Relaxed structures: Li2CaSi

Films of Li2CaSi with (110) faces were cut to different thicknesses. Each has the bulk's composition, and bare surfaces. Indices refer to the conventional cell of the ordered crystal (P4/mmm). The in-plane lattice was held at the bulk's, and all atoms relaxed.

The (110) surface of Li2CaSi (P4/mmm), 5.0 Å film, relaxed in PBE (VASP):
8
Lattice="6.614 0 0 0 5.0243 0 0 0 15.506" pbc="T T F"
Li 1.378 0 6.313
Li 5.236 0 6.313
Ca 3.307 2.512 6.413
Si 0 2.512 7.05
Si 0 0 8.456
Ca 3.307 0 9.093
Li 1.378 2.512 9.193
Li 5.236 2.512 9.193

The (110) surface of Li2CaSi (P4/mmm), 7.5 Å film, relaxed in PBE (VASP):
12
Lattice="6.614 0 0 0 5.0243 0 0 0 18.0119" pbc="T T F"
Ca 3.307 2.512 6.027
Li 1.255 0 6.635
Li 5.359 0 6.635
Si 0 2.512 6.644
Si 0 0 9.006
Ca 3.307 0 9.006
Li 1.302 2.512 9.006
Li 5.312 2.512 9.006
Li 1.255 0 11.377
Li 5.359 0 11.377
Si 0 2.512 11.368
Ca 3.307 2.512 11.985

The (110) surface of Li2CaSi (P4/mmm), 10.0 Å film, relaxed in PBE (VASP):
16
Lattice="6.614 0 0 0 5.0243 0 0 0 20.5179" pbc="T T F"
Ca 3.307 2.512 5.943
Si 0 2.512 6.334
Li 1.182 0 6.729
Li 5.432 0 6.729
Li 1.283 2.512 8.718
Li 5.331 2.512 8.718
Ca 3.307 0 9.014
Si 0 0 9.399
Si 0 2.512 11.119
Ca 3.307 2.512 11.504
Li 1.283 0 11.8
Li 5.331 0 11.8
Li 1.182 2.512 13.789
Li 5.432 2.512 13.789
Si 0 0 14.184
Ca 3.307 0 14.575
